Crystal record: HgPb2TeO6 (Fm-3m)

HgPb2TeO6 was built from MgPb2TeO6 (Fm-3m) by replacing Mg by Co, then replacing Co by Hg.

Method
PBE: plane-wave DFT (GPAW), gave the structure
HSE06: hybrid DFT (VASP), at the PBE geometry
MACE-MPA-0: machine-learned potential, relaxed for itself
r2SCAN: meta-GGA DFT (VASP), relaxed for itself

Computing times, on virtual CPUs of a shared server
Method | k-points | One run
PBE (GPAW) | 7×7×7 | 2.9 min on 2 CPUs
r2SCAN (VASP) | 7×7×7 | not given
HSE06 (VASP) | 4×4×4 | not given
MACE-MPA-0 | n/a | under 1 s on 1 CPU
One run is the wall time to compute the 10-atom cell from scratch, at fixed geometry with those k-points, plus any analysis of its bands, orbitals and charges, which differs between methods.

A machine-learned potential finds that this structure, once disturbed, distorts and gains at least 109 meV per atom. Spin-orbit coupling is left out of the properties listed below, though the crystal holds Hg, Pb and Te.

Structure
The crystal is cubic (Fm-3m). Its primitive cell in extended XYZ format, in Å:
10
Lattice="-2.9828 -2.9828 4.2183 -2.9828 2.9828 4.2183 -5.9656 0 0" pbc="T T T"
O -4.597 1.368 4.218
O -7.334 1.368 4.218
O -4.597 -1.368 4.218
O -5.966 0 6.153
O -5.966 0 2.283
O -7.334 -1.368 4.218
Hg 0 0 0
Te -5.966 0 4.218
Pb -8.948 0 6.327
Pb -2.983 0 2.109

Hg has 6 O at 2.28 Å; Te has 6 O at 1.93 Å.

Properties
Property | Method and value
Band gap (eV) | PBE gives 0.24, HSE06 gives 1.34, r2SCAN gives 0.75
Formation energy (eV/atom) | PBE gives −0.809, r2SCAN gives −1.002
Volume per atom (Å³) | PBE gives 15.01, MACE-MPA-0 gives 15.09, r2SCAN gives 14.48
Harmonic-mean electron mass (m_e) | r2SCAN gives 0.271
Highest TO phonon at Γ (cm⁻¹) | PBE gives 698, MACE-MPA-0 gives 710

The PBE gap is so narrow that the bands may be crossed or inverted. In VASP, PBE gives a band gap of 0.00 eV.

Stability
At 0 K, PBE finds it unstable, with imaginary vibration at the zone centre (down to 211i cm⁻¹).